Computed properties of RuIrSi2 (Cm)

The starting structure is a calculated one from the Alexandria database (agm003181358).

Structure relaxed by r2SCAN in our DFT code. Relaxed separately: PBEsol (our DFT code).

Computing times, on virtual CPUs of a shared Intel Xeon server
Method | k-points | One run
r2SCAN (our DFT code) | 13×13×9 | 3.7 min on 1 CPU
PBEsol (our DFT code) | 13×13×9 | 2.8 min on 1 CPU
OFR2 (VASP) | 13×13×9 | not given
TPSS (Quantum ESPRESSO) | 13×13×9 | not given
HSE06 (our DFT code) | 11×11×7 | 2.2 min on 4 CPUs
PBEsol+DMFT (w2dynamics) | 12×8×12 | not given
One run is the wall time to compute the 4-atom cell from scratch, at fixed geometry with those k-points, plus any analysis of its bands, orbitals and charges, which differs between methods. DMFT's k-points and times are for primitive cells, which can have fewer atoms, and one run covers its bands and all the iterations of its loop.

The plasma energy is the unscreened one, from the bands' slopes on the Fermi surface, which was sampled on a fine grid of its own, and not on the k-mesh. It is not the plasmon's energy, which is shifted by transitions between bands. Among metals that have been measured, Drude fits to optical data mostly come within 10% of such values for simple and noble metals. They are up to about 40% lower for transition metals and their compounds, and lower still for strongly correlated ones. The mean over directions is a root mean square. Spin-orbit coupling can matter with Ir: in tests on metals with 5d elements, it lowered the plasma energy by 5% typically and 17% at most. The resistivity is only the part that phonons cause in a perfect, ordered crystal, by the Boltzmann equation with harmonic phonons and no thermal expansion. In tests, half of 74 compounds measured 1.1 to 2 times r2SCAN's value, or 1.2 to 2.1 times PBEsol's, in part from their defects. A quarter measured more, carbides often several times as much, and a few about a third less than was computed. Spin-orbit coupling is left out, and can matter with Ir: in tests with Ta, W, Re, Ir and Pt, leaving it out put the resistivity 4 to 36% low. The mean over directions is the inverse of the mean conductivity, and is near a polycrystal's value.

Method | Formation energy (eV/atom) | Volume per atom (Å³) | Resistivity from phonons at 300 K (mean over directions), in μΩ cm | Drude plasma energy (mean over directions), in eV
r2SCAN | −0.594 | 12.93 | 29.0 | 3.99
PBEsol | −0.656 | 12.86 | 31.5 | 3.93

It has no band gap in r2SCAN, and the states at the Fermi level are mainly Ru d and Ir d. It has none in HSE06 either. Dynamical mean-field theory (PBEsol+DMFT in w2dynamics; U = 4.7 eV and J = 0.62 eV on Ru d) describes the paramagnet at 600 K. Such results depend on U and J. The paramagnet is a Fermi liquid. It has a mass enhancement of 1.1 and no large unscreened d moment.

At 0 K, r2SCAN finds no imaginary vibration in a supercell of 300 atoms.

The crystal is monoclinic (Cm). Its primitive cell in POSCAR format:
RuIrSi2
1.0
4.3312 -1.4434 0.0024
4.3312 1.4434 0.0024
-1.0521 0 4.1366
Si Ru Ir
2 1 1
Direct
0.4871 0.4871 0.4716
0.737 0.737 0.1092
0.0001 0.0001 0.0001
0.2285 0.2285 0.5967